Relaxed structures: Zr2Pd

Films of Zr2Pd with (100) faces were cut to different thicknesses. Each has the bulk's composition, and bare surfaces. The in-plane lattice was held at the bulk's, and all atoms relaxed.

The (100) surface of Zr2Pd (I4/mmm), 5.0 Å film, relaxed in PBEsol (VASP) (doubtful: the cell's symmetry or starting geometry may have kept it from a lower structure):
9
Lattice="10.6063 0 0 0 3.3144 0 0 0 16.3146" pbc="T T F"
Pd 5.303 1.657 6.544
Zr 1.735 1.657 6.643
Zr 8.871 1.657 6.643
Pd 0 0 8.157
Zr 3.772 0 8.157
Zr 6.834 0 8.157
Zr 1.735 1.657 9.671
Zr 8.871 1.657 9.671
Pd 5.303 1.657 9.77

The (100) surface of Zr2Pd (I4/mmm), 6.6 Å film, relaxed in PBEsol (VASP):
12
Lattice="10.6063 0 0 0 3.3144 0 0 0 17.972" pbc="T T F"
Zr 1.92 1.657 6.557
Zr 8.686 1.657 6.557
Pd 5.303 1.657 6.745
Pd 0 0 7.519
Zr 3.758 0 8.311
Zr 6.848 0 8.311
Zr 1.545 1.657 9.661
Zr 9.062 1.657 9.661
Pd 5.303 1.657 10.453
Pd 0 0 11.227
Zr 3.383 0 11.414
Zr 7.223 0 11.414

The (100) surface of Zr2Pd (I4/mmm), 8.3 Å film, relaxed in PBEsol (VASP):
15
Lattice="10.6063 0 0 0 3.3144 0 0 0 19.6293" pbc="T T F"
Zr 1.7 1.657 6.592
Zr 8.907 1.657 6.592
Pd 5.303 1.657 6.694
Pd 0 0 8.037
Zr 3.664 0 8.153
Zr 6.942 0 8.153
Zr 1.629 1.657 9.815
Pd 5.303 1.657 9.815
Zr 8.977 1.657 9.815
Zr 3.664 0 11.476
Zr 6.942 0 11.476
Pd 0 0 11.592
Pd 5.303 1.657 12.935
Zr 1.7 1.657 13.038
Zr 8.907 1.657 13.038
